Relaxed structures: TiTaNbMo6

Biaxial strain was applied to TiTaNbMo6 in the (0001) plane. Positive strain is tensile. The atoms and the rest of the lattice relaxed, so that the only stress is the imposed one.

TiTaNbMo6 (P312), -1.5% biaxial strain in the (0001) plane, relaxed in r2SCAN (VASP):
{"group": "P312", "cell": {"a": 7.622, "c": 2.859}, "sites": [["Mo", "6l", 0.0001, 0.3314, 0.3428], ["Nb", "1c", "1/3", "2/3", 0], ["Ta", "1e", "2/3", "1/3", 0], ["Ti", "1a", 0, 0, 0]]}

TiTaNbMo6 (P312), -1.5% biaxial strain in the (0001) plane, relaxed in PBEsol (VASP):
{"group": "P312", "cell": {"a": 7.578, "c": 2.826}, "sites": [["Mo", "6l", 0.0002, 0.3311, 0.3409], ["Nb", "1c", "1/3", "2/3", 0], ["Ta", "1e", "2/3", "1/3", 0], ["Ti", "1a", 0, 0, 0]]}

TiTaNbMo6 (P312), -0.75% biaxial strain in the (0001) plane, relaxed in r2SCAN (VASP):
{"group": "P312", "cell": {"a": 7.68, "c": 2.832}, "sites": [["Mo", "6l", 0, 0.3314, 0.3435], ["Nb", "1c", "1/3", "2/3", 0], ["Ta", "1e", "2/3", "1/3", 0], ["Ti", "1a", 0, 0, 0]]}

TiTaNbMo6 (P312), -0.75% biaxial strain in the (0001) plane, relaxed in PBEsol (VASP):
{"group": "P312", "cell": {"a": 7.636, "c": 2.798}, "sites": [["Mo", "6l", 0.0001, 0.3312, 0.3413], ["Nb", "1c", "1/3", "2/3", 0], ["Ta", "1e", "2/3", "1/3", 0], ["Ti", "1a", 0, 0, 0]]}

TiTaNbMo6 (P312), +0.75% biaxial strain in the (0001) plane, relaxed in r2SCAN (VASP):
{"group": "P312", "cell": {"a": 7.796, "c": 2.779}, "sites": [["Mo", "6l", 0.3315, 0.0001, 0.3447], ["Nb", "1c", "1/3", "2/3", 0], ["Ta", "1e", "2/3", "1/3", 0], ["Ti", "1a", 0, 0, 0]]}

TiTaNbMo6 (P312), +0.75% biaxial strain in the (0001) plane, relaxed in PBEsol (VASP):
{"group": "P312", "cell": {"a": 7.751, "c": 2.743}, "sites": [["Mo", "6l", 0.0001, 0.3314, 0.3424], ["Nb", "1c", "1/3", "2/3", 0], ["Ta", "1e", "2/3", "1/3", 0], ["Ti", "1a", 0, 0, 0]]}

TiTaNbMo6 (P312), +1.5% biaxial strain in the (0001) plane, relaxed in r2SCAN (VASP):
{"group": "P312", "cell": {"a": 7.854, "c": 2.752}, "sites": [["Mo", "6l", 0.3316, 0.0001, 0.3451], ["Nb", "1c", "1/3", "2/3", 0], ["Ta", "1e", "2/3", "1/3", 0], ["Ti", "1a", 0, 0, 0]]}

TiTaNbMo6 (P312), +1.5% biaxial strain in the (0001) plane, relaxed in PBEsol (VASP):
{"group": "P312", "cell": {"a": 7.809, "c": 2.72}, "sites": [["Mo", "6l", 0, 0.3315, 0.3431], ["Nb", "1c", "1/3", "2/3", 0], ["Ta", "1e", "2/3", "1/3", 0], ["Ti", "1a", 0, 0, 0]]}

TiTaNbMo6 (P312), +1.5% biaxial strain in the (0001) plane, other dimensions held, relaxed in r2SCAN (VASP):
{"group": "P312", "cell": {"a": 7.854, "c": 2.806}, "sites": [["Mo", "6l", 0.3317, 0.0002, 0.3456], ["Nb", "1c", "1/3", "2/3", 0], ["Ta", "1e", "2/3", "1/3", 0], ["Ti", "1a", 0, 0, 0]]}

TiTaNbMo6 (P312), +1.5% biaxial strain in the (0001) plane, other dimensions held, relaxed in PBEsol (VASP):
{"group": "P312", "cell": {"a": 7.809, "c": 2.769}, "sites": [["Mo", "6l", 0.3316, 0, 0.3432], ["Nb", "1c", "1/3", "2/3", 0], ["Ta", "1e", "2/3", "1/3", 0], ["Ti", "1a", 0, 0, 0]]}
